Relaxed structures: Ti5VAlC3

A uniaxial stress strained Ti5VAlC3 along [0001]. Positive strain is tensile. The atoms and the rest of the lattice relaxed, so that the only stress is the imposed one.

Ti5VAlC3 (R3m), -1% uniaxial strain along [0001], spin-polarized, relaxed in PBEsol (Quantum ESPRESSO):
{"group": "R3m", "cell": {"a": 3.01, "c": 47.935}, "sites": [["Al", "3a", 0, 0, 0.4039], ["C", "3a", 0, 0, 0.0001], ["C", "3a", 0, 0, 0.1401], ["C", "3a", 0, 0, 0.86], ["Ti", "3a", 0, 0, 0.217], ["Ti", "3a", 0, 0, 0.3079], ["Ti", "3a", 0, 0, 0.5004], ["Ti", "3a", 0, 0, 0.6902], ["Ti", "3a", 0, 0, 0.7843], ["V", "3a", 0, 0, 0.5961]]}

Ti5VAlC3 (R3m), -0.5% uniaxial strain along [0001], spin-polarized, relaxed in PBEsol (Quantum ESPRESSO):
{"group": "R3m", "cell": {"a": 3.006, "c": 48.177}, "sites": [["Al", "3a", 0, 0, 0.5961], ["C", "3a", 0, 0, 0.1401], ["C", "3a", 0, 0, 0.8599], ["C", "3a", 0, 0, 0.9999], ["Ti", "3a", 0, 0, 0.2157], ["Ti", "3a", 0, 0, 0.3098], ["Ti", "3a", 0, 0, 0.4996], ["Ti", "3a", 0, 0, 0.692], ["Ti", "3a", 0, 0, 0.7831], ["V", "3a", 0, 0, 0.4039]]}

Ti5VAlC3 (R3m), +0.5% uniaxial strain along [0001], spin-polarized, relaxed in PBEsol (Quantum ESPRESSO):
{"group": "R3m", "cell": {"a": 3.001, "c": 48.661}, "sites": [["Al", "3a", 0, 0, 0.404], ["C", "3a", 0, 0, 0.0002], ["C", "3a", 0, 0, 0.1402], ["C", "3a", 0, 0, 0.8597], ["Ti", "3a", 0, 0, 0.2165], ["Ti", "3a", 0, 0, 0.3083], ["Ti", "3a", 0, 0, 0.5003], ["Ti", "3a", 0, 0, 0.6902], ["Ti", "3a", 0, 0, 0.7845], ["V", "3a", 0, 0, 0.5961]]}

Ti5VAlC3 (R3m), +1% uniaxial strain along [0001], spin-polarized, relaxed in PBEsol (Quantum ESPRESSO):
{"group": "R3m", "cell": {"a": 2.999, "c": 48.903}, "sites": [["Al", "3a", 0, 0, 0.596], ["C", "3a", 0, 0, 0.1404], ["C", "3a", 0, 0, 0.8598], ["C", "3a", 0, 0, 0.9998], ["Ti", "3a", 0, 0, 0.2154], ["Ti", "3a", 0, 0, 0.3098], ["Ti", "3a", 0, 0, 0.4998], ["Ti", "3a", 0, 0, 0.6915], ["Ti", "3a", 0, 0, 0.7837], ["V", "3a", 0, 0, 0.4039]]}

Ti5VAlC3 (R3m), +1% uniaxial strain along [0001], other dimensions held, spin-polarized, relaxed in PBEsol (Quantum ESPRESSO):
{"group": "R3m", "cell": {"a": 3.004, "c": 48.903}, "sites": [["Al", "3a", 0, 0, 0.596], ["C", "3a", 0, 0, 0.1404], ["C", "3a", 0, 0, 0.8598], ["C", "3a", 0, 0, 0.9997], ["Ti", "3a", 0, 0, 0.2154], ["Ti", "3a", 0, 0, 0.3098], ["Ti", "3a", 0, 0, 0.4998], ["Ti", "3a", 0, 0, 0.6915], ["Ti", "3a", 0, 0, 0.7838], ["V", "3a", 0, 0, 0.4039]]}
